Relaxed structures: WCo3Ni4

One point defect at a time was put into WCo3Ni4: W vacancy; H interstitial. The perfect cell has 32 atoms. Its lattice was held, and the atoms relaxed.

A neutral W vacancy in WCo3Ni4 (I4/mmm), 32-atom cell, spin-polarized, relaxed in r2SCAN:
{"group": "C2/m", "cell": {"a": 9.855, "b": 9.855, "c": 7.768, "beta": 108.49}, "sites": [["Co", "4g", 0, 0.2375, 0], ["Co", "4i", 0.1257, 0, 0.5027], ["Co", "4i", 0.1261, 0.5, 0.5045], ["Co", "4i", 0.2373, 0, 0.9999], ["Co", "8j", 0.125, 0.25, 0.4995], ["Ni", "8j", 0.0598, 0.1235, 0.7455], ["Ni", "8j", 0.062, 0.3748, 0.7489], ["Ni", "8j", 0.187, 0.1237, 0.2547], ["Ni", "8j", 0.1878, 0.375, 0.2511], ["W", "2b", 0, 0.5, 0], ["W", "4e", 0.25, 0.25, 0]]}

A neutral W vacancy in WCo3Ni4 (I4/mmm), 32-atom cell, spin-polarized, relaxed in PBEsol:
{"group": "C2/m", "cell": {"a": 9.862, "b": 9.862, "c": 7.606, "beta": 108.91}, "sites": [["Co", "4g", 0, 0.2449, 0], ["Co", "4i", 0.1255, 0, 0.504], ["Co", "4i", 0.1271, 0.5, 0.5065], ["Co", "4i", 0.2449, 0, 0.9996], ["Co", "8j", 0.1247, 0.2495, 0.4984], ["Ni", "8j", 0.0598, 0.1235, 0.746], ["Ni", "8j", 0.0613, 0.3746, 0.7444], ["Ni", "8j", 0.1866, 0.1235, 0.2537], ["Ni", "8j", 0.1891, 0.3747, 0.2558], ["W", "2b", 0, 0.5, 0], ["W", "4e", 0.25, 0.25, 0]]}

A neutral H interstitial in WCo3Ni4 (I4/mmm), 32-atom cell, spin-polarized, relaxed in r2SCAN:
33
Lattice="-6.9687 0 0 0 6.9687 0 -1.7422 1.7422 -7.3666" pbc="T T T"
Co -3.485 6.969 -7.365
H -3.483 6.968 -5.561
Ni -6.969 1.751 -5.509
Ni -3.484 1.779 -5.501
Ni -5.236 3.484 -5.509
Ni -1.733 3.484 -5.51
Ni -6.969 5.217 -5.51
Ni -3.484 5.19 -5.502
Ni -5.264 6.969 -5.501
Ni -1.706 6.969 -5.502
Co -6.97 3.485 -3.72
Co -3.484 3.485 -3.717
Co -6.97 6.968 -3.717
Co -3.484 6.968 -3.691
Co -5.238 1.753 -3.642
Co -1.731 1.753 -3.638
Co -5.238 5.216 -3.638
Co -1.731 5.216 -3.635
Ni -6.968 1.742 -1.861
Ni -3.485 1.743 -1.864
Ni -5.227 3.484 -1.861
Ni -1.742 3.481 -1.858
Ni -6.966 5.226 -1.858
Ni -3.487 5.225 -1.862
Ni -5.228 6.969 -1.864
Ni -1.741 6.971 -1.862
Co -5.226 1.741 -0.008
Co -1.743 1.741 -0.001
W -6.967 3.483 -0.011
W -3.486 3.483 -0.011
Co -5.226 5.227 -0.001
W -6.968 6.97 -0.011
W -3.485 6.97 -0.013

A neutral H interstitial in WCo3Ni4 (I4/mmm), 32-atom cell, spin-polarized, relaxed in PBEsol:
33
Lattice="-6.9736 0 0 0 6.9736 0 -1.7434 1.7434 -7.1957" pbc="T T T"
Ni -6.973 1.75 -5.365
Ni -3.487 1.777 -5.366
Ni -5.237 3.486 -5.365
Ni -1.737 3.487 -5.365
Ni -6.974 5.224 -5.365
Ni -3.487 5.197 -5.366
Ni -5.264 6.974 -5.366
H -3.487 6.974 -5.402
Ni -1.71 6.973 -5.366
Co -6.975 3.488 -3.647
Co -3.485 3.488 -3.641
Co -6.975 6.972 -3.641
Co -3.485 6.972 -3.608
Co -5.238 1.751 -3.545
Co -1.736 1.751 -3.544
Co -5.238 5.222 -3.544
Co -1.735 5.222 -3.542
Ni -6.975 1.744 -1.834
Ni -3.485 1.746 -1.838
Ni -5.23 3.488 -1.834
Ni -1.743 3.488 -1.828
Ni -6.974 5.23 -1.828
Ni -3.486 5.228 -1.831
Ni -5.233 6.972 -1.838
Ni -1.741 6.973 -1.831
W -6.963 0.011 -0.01
W -3.497 0.011 -0.014
Co -5.23 1.743 -0.001
Co -1.744 1.743 -0.002
W -6.963 3.476 -0.011
W -3.497 3.476 -0.01
Co -5.23 5.231 -0.002
Co -1.744 5.231 -0.015
